Computed properties of SnAsO4 (I-4m2)

SnAsO4 was built from SnBiO4 (I-4m2) by replacing Bi by As.

Method
r2SCAN: meta-GGA DFT (VASP), gave the structure
MACE-MPA-0: machine-learned potential, relaxed for itself

Computing times, on virtual CPUs of a shared Intel Xeon server
Method | k-points | One run
r2SCAN (VASP) | 9×9×9 | not given
r2SCAN (GPAW) | 9×9×9 | 4.6 min on 8 CPUs
LAK (VASP) | 9×9×9 | not given
MACE-MPA-0 | n/a | under 1 s on 1 CPU
One run is the wall time to compute the 6-atom cell from scratch, at fixed geometry with those k-points, plus any analysis of its bands, orbitals and charges, which differs between methods.

A machine-learned potential finds that this structure, once disturbed, distorts and gains at least 28 meV per atom. The density of states is a broadened average over interpolated bands, and can be 20% or more from the value at the Fermi level itself.

Properties
Method | Formation energy (eV/atom) | Volume per atom (Å³) | Density of states at E_F (states/eV per atom)
r2SCAN | −1.341 | 12.84 | 0.13
MACE-MPA-0 | −1.394 | 13.41 | n/a

It has no band gap in r2SCAN, and the states at the Fermi level are mainly O p and As s.

Stability
At 0 K, MACE-MPA-0 finds it unstable, with imaginary vibration at the zone centre (down to 45i cm⁻¹).

Structure
The crystal is tetragonal (I-4m2). Its primitive cell in fractional coordinates:
a, b, c = 3.941, 3.941, 5.69 Å; α, β, γ = 110.26°, 69.74°, 90°
O 0.963 0.537 0.074
O 0.1992 0.8008 0.6016
O 0.8008 0.1992 0.3984
O 0.537 0.963 0.926
Sn 0.75 0.75 0.5
As 0 0 0